Orthorhombic Fe6Co5NiPt2 from first principles

This crystal was built from Fe3Co3Pt (Imm2; itself made from Co by substitution) by replacing 16.7% of the Co by Ni in an ordered pattern.

Method
Our DFT code relaxed the cell in PBEsol, with our DFT code's soft PAW datasets, plane waves to 420 eV, Gaussian smearing of 0.1 eV. That geometry also served for EV93 (VASP). A copy was also relaxed with r2SCAN (our DFT code).

Computing times, on virtual CPUs of a shared Intel Xeon server
Method | k-points | One run
PBEsol (our DFT code) | 9×9×9 | 1.7 min on 16 CPUs
EV93 (VASP) | 9×9×9 | not given
r2SCAN (our DFT code) | 9×9×9 | 2.8 min on 8 CPUs
One run is the wall time to compute the 14-atom cell from scratch, at fixed geometry with those k-points, plus any analysis of its bands, orbitals and charges, which differs between methods.

EV93 is Engel and Vosko's GGA, whose exchange was fitted to atoms' potentials and not to energies. The density of states is a broadened average over interpolated bands, and can be 20% or more from the value at the Fermi level itself. The spins were started parallel, and another order may lie lower.

Properties
Formation energy (eV/atom): PBEsol gives 0.001, r2SCAN gives −0.141
Spin moment per atom (μB): PBEsol gives 1.86, r2SCAN gives 2.02, EV93 gives 1.89
Volume per atom (Å³): PBEsol gives 11.60, r2SCAN gives 12.03
Density of states within 0.4 eV of E_F (states/eV per atom): PBEsol gives 1.00, r2SCAN gives 0.66, EV93 gives 0.82

It has no band gap in PBEsol, and the states at the Fermi level are mainly Co d and Fe d. The machine-learned potential SevenNet-0 has no result, as it relaxes the crystal to another structure.

Stability
Its PBEsol energy of mixing from Fe3Co3Pt and Fe3Ni3Pt in the I4mm structure is +15 meV/atom.

Structure
The crystal is orthorhombic (Amm2). Its primitive cell in fractional coordinates:
a, b, c = 3.943, 3.943, 10.631 Å; α, β, γ = 90°, 100.69°, 90°
Fe 0.0635 0.5 0.127
Fe 0.5635 0 0.127
Fe 0.1334 0 0.2668
Fe 0.6331 0.5 0.2662
Fe 0.3624 0.5 0.7248
Fe 0.8639 0 0.7277
Ni 0.9982 0 0.9963
Co 0.4971 0.5 0.9941
Co 0.299 0 0.598
Co 0.799 0.5 0.598
Co 0.4284 0 0.8567
Co 0.9284 0.5 0.8568
Pt 0.2151 0.5 0.4301
Pt 0.7152 0 0.4303